Tetragonal Li4Fe4As3Bi from first principles

The starting structure is that of LiFeAs (P4/nmm), with 1/4 of the As replaced by Bi in one ordered arrangement.

How was it computed?
GPAW relaxed the cell in PBEsol, with GPAW's PBE PAW data sets, plane waves to 550 eV, Gaussian smearing of 0.1 eV. A copy was also relaxed with the machine-learned potential MACE-MPA-0.

Computing times, on virtual CPUs of a shared server
Method | k-points | One run
PBEsol (GPAW) | 6×6×5 | 1.8 min on 8 CPUs
MACE-MPA-0 | n/a | 1 s on 1 CPU
One run is the wall time to compute the 12-atom cell from scratch, at fixed geometry with those k-points, plus any analysis of its bands, orbitals and charges, which differs between methods.

The density of states is a broadened average over interpolated bands, and can be 20% or more from the value at the Fermi level itself. The spins were started parallel, and another order may lie lower. The k-mesh alone can make changes of about 3% in the density of states, so its trend here is hardly resolved.

Where are the atoms?
The crystal is tetragonal (P4mm). Its primitive cell in POSCAR format:
Li4Fe4As3Bi
1.0
0 5.4031 0
0 0 5.4031
6.2162 0 0
Li Fe As Bi
4 4 3 1
Direct
0.5 0.5 0.1986
0 0.5 0.8315
0 0 0.1558
0.5 0 0.8315
0.2427 0.7573 0.4898
0.2427 0.2427 0.4898
0.7573 0.2427 0.4898
0.7573 0.7573 0.4898
0 0.5 0.2762
0 0 0.7155
0.5 0 0.2762
0.5 0.5 0.7555

What does the calculation predict?
Property | Method and value
Formation energy (eV/atom) | PBEsol gives −0.318, MACE-MPA-0 gives −0.316
Spin moment per atom (μB) | PBEsol gives 0.12
Volume per atom (Å³) | PBEsol gives 15.12, MACE-MPA-0 gives 15.52
Bulk modulus (GPa) | MACE-MPA-0 gives 50
Density of states within 0.4 eV of E_F (states/eV per atom) | PBEsol gives 0.67

It has no band gap in PBEsol, and the states at the Fermi level are mainly Fe d.

What is known of its stability?
At 0 K, MACE-MPA-0 finds no imaginary vibration in a supercell of 48 atoms.